NbMoSi2 (Imm2)

This crystal was modelled from NbMoAs2 (Imm2; itself made from NbAs by substitution) by replacing As by Si.

How was it computed?
The DFT code relaxed the cell in r2SCAN, with the DFT code's soft PAW datasets, plane waves to 500 eV, Gaussian smearing of 0.1 eV. A copy was also relaxed with the hybrid HSE06.

Computing times, on virtual CPUs of a shared AMD EPYC server
Method | k-points | One run
r2SCAN | 12×12×12 | 93 s on 1 CPU
r2SCAN+SOC | 12×12×12 | 1.7 min on 2 CPUs
HSE06 | 10×10×10 | 49 s on 6 CPUs
PBEsol+DMFT (w2dynamics) | 12×12×12 | not given
One run is the wall time to compute the 4-atom cell from scratch, at fixed geometry with those k-points, plus any analysis of its bands, orbitals and charges, which differs between methods. DMFT's k-points and times are for primitive cells, which can have fewer atoms, and one run covers its bands and all the iterations of its loop.

The plasma energy is the unscreened one, from the bands' slopes on the Fermi surface, which was sampled on a fine grid of its own, and not on the k-mesh. It is not the plasmon's energy, which is shifted by transitions between bands. Among metals that have been measured, Drude fits to optical data mostly come within 10% of such values for simple and noble metals. They are up to about 40% lower for transition metals and their compounds, and lower still for strongly correlated ones. The mean over directions is a root mean square. The resistivity is only the part that phonons cause in a perfect, ordered crystal, by the Boltzmann equation with harmonic phonons and no thermal expansion. In tests, half of 74 compounds measured 1.1 to 2 times r2SCAN's value, or 1.2 to 2.1 times PBEsol's, in part from their defects. A quarter measured more, carbides often several times as much, and a few about a third less than was computed. The mean over directions is the inverse of the mean conductivity, and is near a polycrystal's value. HSE06 tends to make a metal's bands too wide and its moments too large, so a GGA is often nearer to measurement.

Where are the atoms?
Orthorhombic, Imm2 (No. 44), with a = 3.292 Å, b = 3.437 Å, c = 11.312 Å
Si 2a (0, 0, 0.9117), 2b (1/2, 0, 0.1737)
Nb 2a (0, 0, 0.4999)
Mo 2b (0, 1/2, 0.2488)

What does the calculation predict?
Method | Formation energy (eV/atom) | Volume per atom (Å³) | Resistivity from phonons at 300 K (mean over directions), in μΩ cm | Drude plasma energy (mean over directions), in eV
r2SCAN | −0.238 | 16.00 | 47.7 | 3.61
HSE06 | −0.280 | 15.74 | n/a | n/a

It has no band gap in r2SCAN, and the states at the Fermi level are mainly Mo d and Nb d. It has none in HSE06 either. Dynamical mean-field theory (PBEsol+DMFT in w2dynamics; U = 3.2 eV and J = 0.53 eV on Mo d; U = 3 eV and J = 0.48 eV on Nb d) describes the paramagnet at 600 K. Such results depend on U and J. The paramagnet is a Fermi liquid. It has a mass enhancement of 1.1 and no large unscreened d moment.

What is known of its stability?
At 0 K, r2SCAN finds no imaginary vibration in a supercell of 256 atoms.